Relaxed structures: WTiO4

One point defect at a time was put into WTiO4: W vacancy; Ti-on-W antisite. The perfect cell has 24 atoms. Its lattice was held, and the atoms relaxed.

WTiO4 (P-421m), relaxed in PBEsol (VASP):
{"group": "P-42_1m", "cell": {"a": 4.763, "c": 5.726}, "sites": [["O", "4e", 0.2077, 0.7077, 0.3711], ["O", "4e", 0.2092, 0.7092, 0.8855], ["Ti", "2c", 0, 0.5, 0.6176], ["W", "2c", 0, 0.5, 0.1305]]}

A neutral W vacancy in WTiO4 (P-421m), 24-atom cell, relaxed in PBEsol (VASP):
23
Lattice="-4.7629 4.7629 0 -4.7629 -4.7629 0 4.7629 0 5.7263" pbc="T T T"
O -3.798 -1.417 0.637
W -2.381 0 0.633
O -0.965 1.417 0.637
W -7.144 0 0.729
O -5.809 1.335 0.837
O -3.717 3.428 0.837
Ti -4.763 2.381 1.897
O -1.425 -0.957 2.073
O -3.338 0.957 2.073
O -3.363 -3.782 2.174
O -6.163 -0.981 2.174
Ti -4.763 -2.381 2.511
O -3.715 -1.333 3.501
Ti 2.381 0 3.531
O -1.048 1.333 3.501
O -0.923 -3.305 3.597
O 0.923 -1.458 3.597
Ti -2.381 0 3.609
W 0 -2.381 4.964
O 3.27 -0.888 5.009
O 1.493 0.888 5.009
O -1.372 -1.01 5.104
O -3.391 1.01 5.104

A neutral Ti-on-W antisite in WTiO4 (P-421m), 24-atom cell, relaxed in PBEsol (VASP):
24
Lattice="-4.7629 4.7629 0 -4.7629 -4.7629 0 4.7629 0 5.7263" pbc="T T T"
O -3.767 -1.385 0.661
W -7.144 0 0.691
W -2.381 0 0.734
O -5.741 1.404 0.706
O -0.996 1.385 0.661
O -3.785 3.359 0.706
O -3.37 -3.775 2.097
O -6.156 -0.988 2.097
O -1.436 -0.946 2.146
O -3.327 0.946 2.146
Ti -4.763 -2.381 2.166
Ti -4.763 2.381 2.238
Ti 2.381 0 3.46
O -1.01 -3.391 3.584
O -3.827 -1.445 3.591
O 1.01 -1.372 3.584
O -0.936 1.445 3.591
Ti -2.381 0 3.657
W 0 -2.381 4.936
Ti 0 2.381 5.022
O -1.369 -1.013 5.061
O 1.436 0.946 5.06
O -3.394 1.013 5.061
O -1.436 3.817 5.06
